Crystal record: BaGdAuSi3 (Fddd)

The starting structure is that of LiBa2Si3 (Fddd), with the Ba on one of its sites replaced by Gd, and Li replaced by Au.

Method
VASP relaxed the atoms and the lattice in PBE+U, with PBE PAW potentials (Si, Ba_sv_GW, Gd, Au), a 520 eV cutoff, Gaussian smearing of 0.1 eV, U = 6 eV on Gd f and 4×4×4 k-points along the computed cell's own vectors. The spins are collinear and spin–orbit coupling is left out, so no moment has an orbital part. An atom's moment is the part within a sphere round it, so the atoms' moments needn't add up to the cell's. In a test, a search of spin orders like the one below ended with antiparallel spins for three in four known antiferromagnets, and with parallel ones for seven in eight ferromagnets.

Computing times, on virtual CPUs of a shared Intel Xeon server
Method | k-points | Work | Runs | Total CPU time
PBE+U (VASP) | 4×4×4 | 1 cell of 24 atoms, relaxed | 4 | 12 h
A total includes any relaxation, mostly from another method's geometry, and further runs for band edges, spin states, other properties or references, whose cells and meshes can differ.

The PBE+U formation energy is against the pure elements, each relaxed by the same method, and has no fitted corrections. In a test on known compounds, such values lay typically 0.05 eV per atom from measured enthalpies, and over 0.18 in one case of ten. It doesn't show whether the crystal is stable against other compounds.

Structure
The crystal is orthorhombic (Fddd). Its 24-atom cell in fractional coordinates:
a, b, c = 11.624, 10.013, 8.394 Å; α, β, γ = 77.77°, 57.34°, 44.89°
Si 0.6645 0.3467 0.1725
Si 0.8163 0.1725 0.3467
Si 0.1725 0.8163 0.6645
Si 0.3467 0.6645 0.8163
Si 0.5888 0.9112 0.5888
Si 0.9112 0.5888 0.9112
Si 0.6612 0.3388 0.6612
Si 0.3388 0.6612 0.3388
Si 0.9033 0.5855 0.4337
Si 0.0775 0.4337 0.5855
Si 0.4337 0.0775 0.9033
Si 0.5855 0.9033 0.0775
Ba 0.8746 0.8746 0.1254
Ba 0.1254 0.1254 0.8746
Ba 0.3754 0.3754 0.1246
Ba 0.1246 0.1246 0.3754
Gd 0.619 0.619 0.381
Gd 0.381 0.381 0.619
Gd 0.631 0.631 0.869
Gd 0.869 0.869 0.631
Au 0.1691 0.8309 0.1691
Au 0.8309 0.1691 0.8309
Au 0.0809 0.4191 0.0809
Au 0.4191 0.0809 0.4191

Spin moments in μB, in the same order of atoms:
PBE+U: −0.01 −0.01 −0.01 −0.01 −0.01 −0.01 −0.01 −0.01 −0.01 −0.01 −0.01 −0.01 0.02 0.02 0.02 0.02 6.96 6.96 6.96 6.96 0.02 0.02 0.02 0.02

Results
Net spin moment of the 24-atom cell: PBE+U gives 30.02 μB
Formation energy: PBE+U gives −0.604 eV/atom
Volume: PBE+U gives 23.17 Å³ per atom

In PBE+U the state given has parallel spins, and no gap or one of under 0.1 eV. Its spins started with sizes of 7 μB on Gd. The crystal was first relaxed from a start with parallel spins, and two other patterns of signs were then tried at that geometry. The first state is the one given. The nearest other had antiparallel spins that cancel, and lay 10 meV per atom of Gd above it. An order that wasn't tried may lie lower. The relaxation kept the symmetry of the atoms and their starting spins. Any distortions of under 0.02 Å were then averaged out.